Crystal record: Ni4Pb2O9F2 (C2/m)

The starting structure is that of Pb2Ti4O9F2 (C2/m), with Ti replaced by Ni.

Method
VASP relaxed the atoms and the lattice in PBE+U, with PBE PAW potentials (O, F, Ni_pv, Pb_d), a 520 eV cutoff, Gaussian smearing of 0.05 eV, U = 6.2 eV on Ni d and 6×6×6 k-points along the computed cell's own vectors. r2SCAN was run once at that geometry, with no U, from the same starting spins. The spins are collinear and spin–orbit coupling is left out, so no moment has an orbital part. An atom's moment is the part within a sphere round it, so the atoms' moments needn't add up to the cell's. In a test, such moments on V to Ni lay typically 0.2 to 0.4 μB from measured ordered moments. In a test, a search of spin orders like the one below ended with antiparallel spins for three in four known antiferromagnets, and with parallel ones for seven in eight ferromagnets.

Computing times, on virtual CPUs of a shared Intel Xeon server
Method | k-points | Work | Runs | Total CPU time
PBE+U (VASP) | 6×6×6 | 1 cell of 17 atoms, relaxed | 17 | 53 h
r2SCAN (VASP) | 6×6×6 | 1 cell of 17 atoms, fixed geometry | 1 | 5 h
A total includes any relaxation, mostly from another method's geometry, and further runs for band edges, spin states, other properties or references, whose cells and meshes can differ.

A machine-learned potential finds that the relaxed structure, once disturbed, distorts and gains about 24 meV per atom or more. In a metal, r2SCAN tends to overstate moments. The PBE+U formation energy is against the pure elements, each relaxed by the same method but with no U on Ni. It includes the fitted corrections of Wang et al. (2021) that the Materials Project uses: −0.687 eV for each O, −0.462 eV for each F and −2.541 eV for each Ni. In a test on known compounds, such values lay typically 0.05 eV per atom from measured enthalpies, and over 0.18 in one case of ten. It doesn't show whether the crystal is stable against other compounds.

Structure
The crystal is monoclinic, C2/m (No. 12), with a = 14.430 Å, b = 3.836 Å, c = 10.175 Å, β = 134.4°. These and the sites are of the conventional cell, and the computed one has 17 atoms.

Element | Site | Position | Spin moment in PBE+U (μB) | Spin moment in r2SCAN (μB)
O | 4i | 0.0576, 0, 0.2626 | −0.36 | 0.18
O | 4i | 0.4110, 0, 0.5476 | −0.27 | 0.04
O | 2b | 0, 1/2, 0 | 0.49 | 0.59
O | 4i | 0.0972, 0, 0.6706 | −0.31 | 0.07
O | 4i | 0.2694, 0, 0.6779 | −0.42 | 0.28
F | 4i | 0.3495, 0, 0.0589 | −0.02 | 0.09
Ni | 4i | 0.5559, 0, 0.2327 | 1.49 | 1.35
Ni | 4i | 0.0829, 0, 0.4703 | 1.01 | 0.35
Pb | 4i | 0.2495, 0, 0.1831 | −0.11 | 0.09

Results
Net spin moment of the 17-atom cell: PBE+U gives 2.18 μB, r2SCAN gives 5.75 μB
Formation energy: PBE+U gives −1.030 eV/atom
Volume: PBE+U gives 11.83 Å³ per atom

In PBE+U the state given has antiparallel spins that don't cancel, and no gap or one of under 0.1 eV. Its spins started with sizes of 3 μB on Ni. The crystal was first relaxed from a start with parallel spins, and two other patterns of signs were then tried at that geometry. The first state is the one given. The nearest other had antiparallel spins that cancel, and lay 95 meV per atom of Ni above it. An order that wasn't tried may lie lower. The relaxation kept the symmetry of the atoms and their starting spins. Any distortions of under 0.02 Å were then averaged out. r2SCAN reached another spin state than PBE+U did.